Monoclinic Ag2HgSnS2Se2 from first principles

This crystal was modelled from Ag2HgSnS2Se2 (Fmm2) by rearranging the S and Se atoms into a pattern of space group C2.

VASP relaxed the cell in r2SCAN, with PBE PAW potentials (S, Se, Ag, Sn_d, Hg), a 450 eV cutoff, Gaussian smearing of 0.02 eV. That geometry also served for the hybrid HSE06 (VASP). A copy was also relaxed with PBEsol (VASP).

Computing times, on virtual CPUs of a shared Intel Xeon server
Method | k-points | One run
r2SCAN (VASP) | 4×4×3 | 4.7 min on 4 CPUs
PBEsol (VASP) | 4×4×3 | 3.6 min on 2 CPUs
r2SCAN+D3(BJ) (VASP) | 4×4×3 | 8.3 min on 2 CPUs
B3PW91 (VASP) | 2×2×2 | 4.8 min on 8 CPUs
HSE06 (VASP) | 2×2×2 | 4.4 min on 8 CPUs
One run is the wall time to compute the 16-atom cell from scratch, at fixed geometry with those k-points, plus any analysis of its bands, orbitals and charges, which differs between methods.

Spin-orbit coupling is left out of the properties listed below, though the crystal holds Hg. The formation energy's elemental references include the S8 molecule. Optical values are for the mean permittivity over polarisations, from direct transitions, broadened by 0.1 eV or more, and lack excitons, local fields and phonons. They have a k-mesh of their own (6×6×4), which can leave them a few per cent off. For HSE06 they come from the transitions of r2SCAN, all moved by the difference between the direct gaps, which can jump by a few tenths of an eV where that gap changes its k-point or its bands. The onset of absorption is not the band gap. In tests on known crystals, it was typically 23% too low in PBEsol and 8% too low in r2SCAN, but 9% too high with the hybrid HSE06.

data_Ag2HgSnS2Se2
_symmetry_space_group_name_H-M 'C2'
_symmetry_Int_Tables_number 5
_cell_length_a 8.341
_cell_length_b 12.122
_cell_length_c 8.347
_cell_angle_alpha 90
_cell_angle_beta 90.19
_cell_angle_gamma 90
loop_
_atom_site_label
_atom_site_fract_x
_atom_site_fract_y
_atom_site_fract_z
S1 0.2418 0.6306 0.0117
Se1 0.2583 0.1376 0.5108
S2 0.4862 0.3919 0.241
Se2 0.0091 0.3796 0.2389
Ag1 0 0.7605 0
Ag2 0 0.2612 0.5
Ag3 0 0.233 0
Ag4 0 0.7855 0.5
Sn1 0.2494 0.5101 0.2447
Hg1 0.2489 0.0095 0.2496

At 0 K, the machine-learned potential PET-OMat-S finds no imaginary vibration at the zone centre.

Method | Band gap (eV) | Formation energy (eV/atom) | Volume per atom (Å³) | Onset of strong absorption (10 per μm), in eV
r2SCAN | 0.02 | −0.293 | 26.38 | 1.57
HSE06 | 0.63 | n/a | n/a | 2.00
PBEsol | 0.00 | −0.217 | 25.58 | n/a

The r2SCAN gap is so narrow that the bands may be crossed or inverted. The hybrid B3PW91 in the program VASP disagrees on the band gap, giving 0.94 eV. TM in the program VASP has no result, as its relaxation didn't settle in 14 steps.